Relaxed structures: TiSiC2

In TiSiC2, every Ti atom was replaced by Zr or Hf. Each began in the structure of TiSiC2, and the atoms and the lattice relaxed within its symmetry.

ZrSiC2 (R3m), relaxed in PBE (CP2K):
{"group": "R3m", "cell": {"a": 3.315, "c": 17.025}, "sites": [["C", "3a", 0, 0, 0.5119], ["C", "3a", 0, 0, 0.9906], ["Si", "3a", 0, 0, 0.6237], ["Zr", "3a", 0, 0, 0.1237]]}

HfSiC2 (R3m), held on the lattice of TiSiC2, relaxed in r2SCAN (VASP):
{"group": "R3m", "cell": {"a": 3.184, "c": 16.031}, "sites": [["C", "3a", 0, 0, 0.0093], ["C", "3a", 0, 0, 0.4888], ["Hf", "3a", 0, 0, 0.8765], ["Si", "3a", 0, 0, 0.3754]]}

HfSiC2 (R3m), held on the lattice of TiSiC2, relaxed in PBEsol (Quantum ESPRESSO):
{"group": "R3m", "cell": {"a": 3.168, "c": 15.985}, "sites": [["C", "3a", 0, 0, 0.0098], ["C", "3a", 0, 0, 0.4883], ["Hf", "3a", 0, 0, 0.877], ["Si", "3a", 0, 0, 0.3749]]}
